Cubic Rb3AsSe4 from first principles

This crystal was modelled from Rb3SbSe4 (I-43m) by replacing Sb by As.

Method
Structure relaxed by HSE06 in the program VASP. Also run on that structure: G0W0@PBE (ABINIT) and r2SCAN+SOC (VASP). Relaxed separately: r2SCAN (VASP).

Computing times, on virtual CPUs of a shared Intel Xeon server
Method | k-points | One run
HSE06 (VASP) | 3×3×3 | not given
r2SCAN (VASP) | 5×5×5 | not given
r2SCAN+SOC (VASP) | 5×5×5 | not given
DD-r2SCANH (VASP) | 3×3×3 | not given
G0W0@PBE (ABINIT) | 2×2×2 | 57 min on 8 CPUs
evGW0@PBEsol (VASP) | 2×2×2 | not given
One run is the wall time to compute the 8-atom cell from scratch, at fixed geometry with those k-points, plus any analysis of its bands, orbitals and charges, which differs between methods. One run of DD-r2SCANH (VASP) leaves out the run for its permittivity. Semilocal runs correct the energies, forces and stresses of HSE06 (VASP) for a coarse k-mesh, and a single run's time leaves them out.

A machine-learned potential finds that this structure, once disturbed, distorts and gains at least 7 meV per atom. The G0W0@PBE gap is rough, as its k-mesh is coarse.

Structure
The crystal is cubic, I-43m (No. 217), with a = 8.352 Å. Its sites are Se 8c (0.339, 0.339, 0.339); Rb 6b (0, 0, 1/2); As 2a (0, 0, 0). As has 4 Se at 2.33 Å.

Stability
At 0 K, PBEsol in the program VASP finds almost no stiffness against one strain.

Properties
Property | Method and value
Band gap (eV) | HSE06 gives 2.51, G0W0@PBE gives 3.08, r2SCAN gives 1.69, r2SCAN+SOC gives 1.74
Formation energy (eV/atom) | HSE06 gives −0.902, r2SCAN gives −0.958
Volume per atom (Å³) | HSE06 gives 36.41, r2SCAN gives 35.50
Harmonic-mean electron mass (m_e) | r2SCAN gives 0.764
Harmonic-mean hole mass (m_e) | r2SCAN gives 1.54

In HSE06 the gap is direct. The self-consistent evGW0@PBEsol in the program VASP gives a band gap of 3.40 eV. LDA in the program GPAW disagrees on the volume per atom, giving 31.58 Å³. Local-orbital vdW-DF2 in the program SIESTA disagrees on the band gap, giving 0.68 eV.